Relaxed structures: CaPbHf2O6

In CaPbHf2O6, every Pb atom was replaced by Sr, Sn or Ba. Each began in the structure of CaPbHf2O6, and the atoms and the lattice relaxed within its symmetry.

CaPbHf2O6 (Amm2), unstable to distortion according to a learned potential, relaxed in PBE (CP2K):
{"group": "Amm2", "cell": {"a": 4.119, "b": 8.131, "c": 8.224}, "sites": [["Ca", "2a", 0, 0, 0.9674], ["Hf", "4e", 0.5, 0.2474, 0.253], ["O", "2b", 0.5, 0, 0.3158], ["O", "2b", 0.5, 0, 0.726], ["O", "4d", 0, 0.2469, 0.7775], ["O", "4e", 0.5, 0.194, 0.0136], ["Pb", "2a", 0, 0, 0.4947]]}

CaSrHf2O6 (Amm2), unstable to distortion according to a learned potential, relaxed in r2SCAN (VASP):
{"group": "Amm2", "cell": {"a": 4.101, "b": 8.01, "c": 8.102}, "sites": [["Ca", "2a", 0, 0, 0.9731], ["Hf", "4e", 0.5, 0.246, 0.2563], ["O", "2b", 0.5, 0, 0.3235], ["O", "2b", 0.5, 0, 0.7084], ["O", "4d", 0, 0.2394, 0.7704], ["O", "4e", 0.5, 0.1889, 0.0112], ["Sr", "2a", 0, 0, 0.511]]}

CaSrHf2O6 (Amm2), unstable to distortion according to a learned potential, relaxed in PBEsol (VASP):
{"group": "Amm2", "cell": {"a": 4.088, "b": 7.984, "c": 8.078}, "sites": [["Ca", "2a", 0, 0, 0.9696], ["Hf", "4e", 0.5, 0.2457, 0.256], ["O", "2b", 0.5, 0, 0.3261], ["O", "2b", 0.5, 0, 0.7064], ["O", "4d", 0, 0.2374, 0.7722], ["O", "4e", 0.5, 0.1868, 0.0112], ["Sr", "2a", 0, 0, 0.5111]]}

CaSrHf2O6 (Amm2), unstable to distortion according to a learned potential, relaxed in PBE (CP2K):
{"group": "Amm2", "cell": {"a": 4.117, "b": 8.067, "c": 8.172}, "sites": [["Ca", "2a", 0, 0, 0.9735], ["Hf", "4e", 0.5, 0.2459, 0.2558], ["O", "2b", 0.5, 0, 0.3204], ["O", "2b", 0.5, 0, 0.7123], ["O", "4d", 0, 0.2398, 0.7701], ["O", "4e", 0.5, 0.1924, 0.0118], ["Sr", "2a", 0, 0, 0.5104]]}

CaSnHf2O6 (Amm2), unstable to distortion according to a learned potential, relaxed in r2SCAN (VASP):
{"group": "Amm2", "cell": {"a": 4.04, "b": 8.033, "c": 8.334}, "sites": [["Ca", "2a", 0, 0, 0.9625], ["Hf", "4e", 0.5, 0.25, 0.2456], ["O", "2b", 0.5, 0, 0.3257], ["O", "2b", 0.5, 0, 0.7499], ["O", "4d", 0, 0.2238, 0.2877], ["O", "4e", 0.5, 0.1934, 0.0157], ["Sn", "2a", 0, 0, 0.4561]]}

CaSnHf2O6 (Amm2), unstable to distortion according to a learned potential, relaxed in PBEsol (VASP):
{"group": "Amm2", "cell": {"a": 4.037, "b": 8.015, "c": 8.257}, "sites": [["Ca", "2a", 0, 0, 0.9599], ["Hf", "4e", 0.5, 0.249, 0.2465], ["O", "2b", 0.5, 0, 0.3278], ["O", "2b", 0.5, 0, 0.7435], ["O", "4d", 0, 0.2272, 0.2889], ["O", "4e", 0.5, 0.1907, 0.014], ["Sn", "2a", 0, 0, 0.4619]]}

CaSnHf2O6 (Amm2), unstable to distortion according to a learned potential, relaxed in PBE (CP2K):
{"group": "Amm2", "cell": {"a": 4.075, "b": 8.093, "c": 8.375}, "sites": [["Ca", "2a", 0, 0, 0.9625], ["Hf", "4e", 0.5, 0.2496, 0.2462], ["O", "2b", 0.5, 0, 0.3216], ["O", "2b", 0.5, 0, 0.7449], ["O", "4d", 0, 0.2339, 0.2862], ["O", "4e", 0.5, 0.1953, 0.0168], ["Sn", "2a", 0, 0, 0.4648]]}

CaBaHf2O6 (Amm2), unstable to distortion according to a learned potential, relaxed in r2SCAN (VASP):
{"group": "Amm2", "cell": {"a": 4.109, "b": 8.139, "c": 8.312}, "sites": [["Ba", "2a", 0, 0, 0.5099], ["Ca", "2a", 0, 0, 0.9587], ["Hf", "4e", 0.5, 0.2452, 0.2549], ["O", "2b", 0.5, 0, 0.3027], ["O", "2b", 0.5, 0, 0.7381], ["O", "4d", 0, 0.2369, 0.7734], ["O", "4e", 0.5, 0.2099, 0.0129]]}

CaBaHf2O6 (Amm2), unstable to distortion according to a learned potential, relaxed in PBEsol (VASP):
{"group": "Amm2", "cell": {"a": 4.097, "b": 8.102, "c": 8.275}, "sites": [["Ba", "2a", 0, 0, 0.5102], ["Ca", "2a", 0, 0, 0.9566], ["Hf", "4e", 0.5, 0.245, 0.2546], ["O", "2b", 0.5, 0, 0.3076], ["O", "2b", 0.5, 0, 0.7342], ["O", "4d", 0, 0.2358, 0.7745], ["O", "4e", 0.5, 0.2061, 0.0126]]}

CaBaHf2O6 (Amm2), unstable to distortion according to a learned potential, relaxed in PBE (CP2K):
{"group": "Amm2", "cell": {"a": 4.128, "b": 8.211, "c": 8.4}, "sites": [["Ba", "2a", 0, 0, 0.5089], ["Ca", "2a", 0, 0, 0.9574], ["Hf", "4e", 0.5, 0.2453, 0.2542], ["O", "2b", 0.5, 0, 0.2946], ["O", "2b", 0.5, 0, 0.7478], ["O", "4d", 0, 0.2364, 0.7733], ["O", "4e", 0.5, 0.2192, 0.0141]]}

CaBaHf2O6 (Amm2), held on the lattice of CaPbHf2O6, relaxed in r2SCAN (VASP):
{"group": "Amm2", "cell": {"a": 4.094, "b": 8.072, "c": 8.186}, "sites": [["Ba", "2a", 0, 0, 0.5104], ["Ca", "2a", 0, 0, 0.9663], ["Hf", "4e", 0.5, 0.2459, 0.2557], ["O", "2b", 0.5, 0, 0.3054], ["O", "2b", 0.5, 0, 0.7306], ["O", "4d", 0, 0.2378, 0.7722], ["O", "4e", 0.5, 0.203, 0.0117]]}

CaBaHf2O6 (Amm2), held on the lattice of CaPbHf2O6, relaxed in PBEsol (VASP):
{"group": "Amm2", "cell": {"a": 4.085, "b": 8.047, "c": 8.135}, "sites": [["Ba", "2a", 0, 0, 0.5106], ["Ca", "2a", 0, 0, 0.9643], ["Hf", "4e", 0.5, 0.2458, 0.2557], ["O", "2b", 0.5, 0, 0.3098], ["O", "2b", 0.5, 0, 0.7264], ["O", "4d", 0, 0.2366, 0.7735], ["O", "4e", 0.5, 0.199, 0.0114]]}

CaBaHf2O6 (Amm2), held on the lattice of CaPbHf2O6, relaxed in PBE (CP2K):
{"group": "Amm2", "cell": {"a": 4.119, "b": 8.131, "c": 8.222}, "sites": [["Ba", "2a", 0, 0, 0.5097], ["Ca", "2a", 0, 0, 0.9678], ["Hf", "4e", 0.5, 0.2464, 0.2559], ["O", "2b", 0.5, 0, 0.2975], ["O", "2b", 0.5, 0, 0.7373], ["O", "4d", 0, 0.2377, 0.7719], ["O", "4e", 0.5, 0.2101, 0.012]]}
